Crystal record: Si2GeSb3Te9 (Cm)

Si2GeSb3Te9 was derived from GeSbTe3 (R3m) by replacing 66.7% of the Ge by Si in an ordered pattern.

Structure relaxed by rev-vdW-DF2 in the program VASP.

Computing times, on virtual CPUs of a shared Intel Xeon server
Method | k-points | One run
rev-vdW-DF2 (VASP) | 8×8×5 | 4.3 min on 16 CPUs
r2SCAN+rVV10 (VASP) | 8×8×5 | 6.7 min on 16 CPUs
One run is the wall time to compute the 15-atom cell from scratch, at fixed geometry with those k-points, plus any analysis of its bands, orbitals and charges, which differs between methods.

The density of states is a broadened average over interpolated bands, and can be 20% or more from the value at the Fermi level itself.

{"space_group": "Cm (No. 8)", "abc_angstrom": [7.11, 12.28, 10.404], "angles": [90, 103.2, 90], "sites": [["Ge", "2a", 0.9974, 0, 0.9908], ["Si", "4b", 0.497, 0.1662, 0.9905], ["Sb", "4b", 0.2024, 0.3339, 0.6056], ["Sb", "2a", 0.2009, 0, 0.6074], ["Te", "4b", 0.3687, 0.3232, 0.1366], ["Te", "2a", 0.3995, 0, 0.1376], ["Te", "4b", 0.1055, 0.1704, 0.8094], ["Te", "2a", 0.5981, 0, 0.8097], ["Te", "2a", 0.8117, 0, 0.4234], ["Te", "4b", 0.3063, 0.1649, 0.4244]]}

Its rev-vdW-DF2 energy of mixing from GeSbTe3 and SiSbTe3 in the R3m structure is −3 meV/atom.

Formation energy (eV/atom): rev-vdW-DF2 gives −0.028
Volume per atom (Å³): rev-vdW-DF2 gives 29.48
Density of states within 0.4 eV of E_F (states/eV per atom): rev-vdW-DF2 gives 0.44

It has no band gap in rev-vdW-DF2, and the states at the Fermi level are mainly Te p.